Relaxed structures: In3Ga2AlAs6

In In3Ga2AlAs6, one As atom in 18 (site 6 of 6) was replaced by Ge, Sn or Te. All runs used one cell of 36 atoms, in which the atoms and the lattice relaxed.

In3Ga2AlAs6 (P3m1), relaxed in PBEsol (GPAW):
{"group": "P3m1", "cell": {"a": 4.159, "c": 20.434}, "sites": [["Al", "1a", 0, 0, 0.0084], ["As", "1a", 0, 0, 0.1289], ["As", "1a", 0, 0, 0.62], ["As", "1b", "1/3", "2/3", 0.4447], ["As", "1b", "1/3", "2/3", 0.9721], ["As", "1c", "2/3", "1/3", 0.2872], ["As", "1c", "2/3", "1/3", 0.7956], ["Ga", "1b", "1/3", "2/3", 0.3242], ["Ga", "1c", "2/3", "1/3", 0.1664], ["In", "1a", 0, 0, 0.4918], ["In", "1b", "1/3", "2/3", 0.8432], ["In", "1c", "2/3", "1/3", 0.6675]]}

Ge substituting for As (site 6 of 6) in In3Ga2AlAs6 (P3m1), 1 in 18, relaxed in PBEsol (GPAW):
{"group": "P31m", "cell": {"a": 7.209, "c": 20.37}, "sites": [["Al", "3c", 0, 0.6675, 0.994], ["As", "1a", 0, 0, 0.5551], ["As", "2b", "1/3", "2/3", 0.0271], ["As", "2b", "1/3", "2/3", 0.5553], ["As", "3c", 0, 0.3308, 0.2041], ["As", "3c", 0, 0.3329, 0.713], ["As", "3c", 0, 0.6652, 0.8716], ["As", "3c", 0, 0.6672, 0.3799], ["Ga", "1a", 0, 0, 0.6761], ["Ga", "2b", "1/3", "2/3", 0.6765], ["Ga", "3c", 0, 0.3325, 0.8349], ["Ge", "1a", 0, 0, 0.0245], ["In", "1a", 0, 0, 0.1517], ["In", "2b", "1/3", "2/3", 0.1561], ["In", "3c", 0, 0.3339, 0.3319], ["In", "3c", 0, 0.6665, 0.5082]]}

Sn substituting for As (site 6 of 6) in In3Ga2AlAs6 (P3m1), 1 in 18, relaxed in PBEsol (GPAW):
{"group": "P31m", "cell": {"a": 7.253, "c": 20.433}, "sites": [["Al", "3c", 0, 0.6505, 0.9912], ["As", "1a", 0, 0, 0.5546], ["As", "2b", "1/3", "2/3", 0.028], ["As", "2b", "1/3", "2/3", 0.5549], ["As", "3c", 0, 0.3325, 0.7117], ["As", "3c", 0, 0.3349, 0.2059], ["As", "3c", 0, 0.6641, 0.8695], ["As", "3c", 0, 0.6684, 0.3805], ["Ga", "1a", 0, 0, 0.6752], ["Ga", "2b", "1/3", "2/3", 0.6758], ["Ga", "3c", 0, 0.3323, 0.8331], ["In", "1a", 0, 0, 0.1598], ["In", "2b", "1/3", "2/3", 0.1573], ["In", "3c", 0, 0.3355, 0.3338], ["In", "3c", 0, 0.6665, 0.5087], ["Sn", "1a", 0, 0, 0.0252]]}

Te substituting for As (site 6 of 6) in In3Ga2AlAs6 (P3m1), 1 in 18, relaxed in PBEsol (GPAW):
{"group": "P31m", "cell": {"a": 7.273, "c": 20.476}, "sites": [["Al", "3c", 0, 0.3589, 0.0138], ["As", "1a", 0, 0, 0.445], ["As", "2b", "1/3", "2/3", 0.445], ["As", "2b", "1/3", "2/3", 0.9714], ["As", "3c", 0, 0.3317, 0.619], ["As", "3c", 0, 0.3333, 0.1325], ["As", "3c", 0, 0.6604, 0.7935], ["As", "3c", 0, 0.667, 0.2892], ["Ga", "1a", 0, 0, 0.3245], ["Ga", "2b", "1/3", "2/3", 0.3244], ["Ga", "3c", 0, 0.6657, 0.1687], ["In", "1a", 0, 0, 0.8296], ["In", "2b", "1/3", "2/3", 0.8417], ["In", "3c", 0, 0.3332, 0.4903], ["In", "3c", 0, 0.6645, 0.6645], ["Te", "1a", 0, 0, 0.9712]]}
